NbMnCoGa (F-43m)

This crystal was derived from NbMnCoAl (F-43m; itself made from TaFe2Al by substitution) by replacing Al by Ga.

How was it computed?
The DFT code relaxed the cell in PBEsol, with the DFT code's soft PAW datasets, plane waves to 420 eV, Gaussian smearing of 0.1 eV. That geometry also served for r2SCAN. A copy was also relaxed with the machine-learned potential SevenNet-l3i5.

Computing times, on virtual CPUs of a shared Intel Xeon (Granite Rapids) server
Method | k-points | One run
PBEsol | 11×11×11 | 26 s on 1 CPU
r2SCAN | 11×11×11 | 2.8 min on 1 CPU
HSE06 | 6×6×6 | 3.4 min on 1 CPU
SevenNet-l3i5 | n/a | under 1 s on 1 CPU
One run is the wall time to compute the 4-atom cell from scratch, at fixed geometry with those k-points, plus any analysis of its bands, orbitals and charges, which differs between methods.

The density of states is a broadened average over interpolated bands, and can be 20% or more from the value at the Fermi level itself. The properties listed below are for a state with no moment on Co or Mn. The formation energy's elemental references include antiferromagnetic fcc Mn.

Where are the atoms?
data_NbMnCoGa
_symmetry_space_group_name_H-M 'F-43m'
_symmetry_Int_Tables_number 216
_cell_length_a 5.873
_cell_length_b 5.873
_cell_length_c 5.873
_cell_angle_alpha 90
_cell_angle_beta 90
_cell_angle_gamma 90
loop_
_atom_site_label
_atom_site_fract_x
_atom_site_fract_y
_atom_site_fract_z
Ga1 0 0 0.5
Mn1 0.25 0.25 0.25
Co1 0.25 0.25 0.75
Nb1 0 0 0

What does the calculation predict?
Property | PBEsol | SevenNet-l3i5 | r2SCAN
Band gap (eV) | 0.00 | n/a | 0.19
Formation energy (eV/atom) | −0.274 | −0.270 | n/a
Volume per atom (Å³) | 12.66 | 13.44 | n/a
Bulk modulus (GPa) | 226 | 136 | n/a
Density of states at E_F (states/eV per atom) | 0.10 | n/a | n/a
Shear modulus (GPa) | 106 | 18 | n/a
Debye temperature from elasticity (K) | 488 | 205 | n/a
Highest phonon at Γ (cm⁻¹) | 268 | 224 | n/a

It has no band gap in PBEsol, and the states at the Fermi level are mainly Co d and Mn d.

What is known of its stability?
At 0 K, PBEsol finds no imaginary vibration at the zone centre.